Relaxed structures: YCu

Films of YCu with (110) faces were cut to different thicknesses. Each has the bulk's composition, and bare surfaces. The in-plane lattice was held at the bulk's, and all atoms relaxed.

The (110) surface of YCu (Pm-3m), 14.8 Å film, relaxed in PBE (VASP):
12
Lattice="3.481 0 0 0 4.9228 0 0 0 25.3072" pbc="T T F"
Y 1.74 0 6.456
Cu 0 2.461 6.756
Cu 0 0 8.77
Y 1.74 2.461 9.005
Y 1.74 0 11.4
Cu 0 2.461 11.534
Cu 0 0 13.773
Y 1.74 2.461 13.908
Y 1.74 0 16.303
Cu 0 2.461 16.537
Cu 0 0 18.551
Y 1.74 2.461 18.851
